Relaxed structures: PdTaNbS6

In a sheet of PdTaNbS6, every S atom was replaced by Se or Te. Each began in the structure of PdTaNbS6, and the atoms and the in-plane lattice relaxed within its symmetry.

A sheet of PdTaNbSe6, relaxed in PBE (VASP):
9
Lattice="3.3995 0 0 -1.6997 9.5365 0 0 0 16.8561" pbc="T T F"
Se 1.7 8.018 6.466
Se 0 2.045 7.036
Se 1.7 4.902 7.069
Nb 0 6.72 7.979
Pd 1.7 9.528 8.43
Ta 1.7 2.825 8.881
Se 0 4.632 9.794
Se 1.7 7.492 9.834
Se 0 1.519 10.388

A sheet of PdTaNbTe6, relaxed in PBE (VASP):
9
Lattice="3.5944 0 0 -1.7972 10.1174 0 0 0 17.1949" pbc="T T F"
Te 1.797 8.558 6.454
Te 0 2.118 7.02
Te 1.797 5.215 7.138
Nb 0 7.197 8.164
Pd 1.797 10.107 8.6
Ta 1.797 2.93 9.042
Te 0 4.906 10.048
Te 1.797 7.998 10.197
Te 0 1.558 10.739

A sheet of PdTaNbSe6, held on the lattice of PdTaNbS6, relaxed in PBE (VASP):
9
Lattice="3.2821 0 0 -1.641 9.1385 0 0 0 16.6236" pbc="T T F"
Se 1.641 7.734 6.28
Se 0 1.968 6.86
Se 1.641 4.674 6.913
Nb 0 6.485 7.872
Pd 1.641 9.132 8.314
Ta 1.641 2.661 8.76
Se 0 4.464 9.711
Se 1.641 7.17 9.779
Se 0 1.404 10.346
